Relaxed structures: SrAg2Ge2

In SrAg2Ge2, one Sr atom in 5 was replaced by Ba or Eu. All runs used one cell of 25 atoms, in which the atoms and the lattice relaxed.

SrAg2Ge2 (I4/mmm), relaxed in WC (SIESTA):
{"group": "I4/mmm", "cell": {"a": 4.437, "c": 10.773}, "sites": [["Ag", "4d", 0, 0.5, 0.25], ["Ge", "4e", 0, 0, 0.385], ["Sr", "2a", 0, 0, 0]]}

Ba substituting for Sr in SrAg2Ge2 (I4/mmm), 1 in 5, relaxed in r2SCAN (VASP):
{"group": "I4/m", "cell": {"a": 10.052, "c": 10.786}, "sites": [["Ag", "4d", 0, 0.5, 0.25], ["Ag", "16i", 0.1003, 0.7988, 0.2516], ["Ba", "2a", 0, 0, 0], ["Ge", "4e", 0, 0, 0.3855], ["Ge", "16i", 0.1001, 0.3017, 0.1145], ["Sr", "8h", 0.1005, 0.2994, 0.5]]}

Ba substituting for Sr in SrAg2Ge2 (I4/mmm), 1 in 5, relaxed in PBEsol (VASP):
{"group": "I4/m", "cell": {"a": 9.95, "c": 10.656}, "sites": [["Ag", "4d", 0, 0.5, 0.25], ["Ag", "16i", 0.1004, 0.7988, 0.2517], ["Ba", "2a", 0, 0, 0], ["Ge", "4e", 0, 0, 0.3837], ["Ge", "16i", 0.0999, 0.3009, 0.1162], ["Sr", "8h", 0.1003, 0.2995, 0.5]]}

Ba substituting for Sr in SrAg2Ge2 (I4/mmm), 1 in 5, relaxed in WC (SIESTA):
{"group": "I4/m", "cell": {"a": 9.99, "c": 10.752}, "sites": [["Ag", "4d", 0, 0.5, 0.25], ["Ag", "16i", 0.1004, 0.7988, 0.2516], ["Ba", "2a", 0, 0, 0], ["Ge", "4e", 0, 0, 0.3842], ["Ge", "16i", 0.1, 0.3008, 0.1157], ["Sr", "8h", 0.1002, 0.2996, 0.5]]}
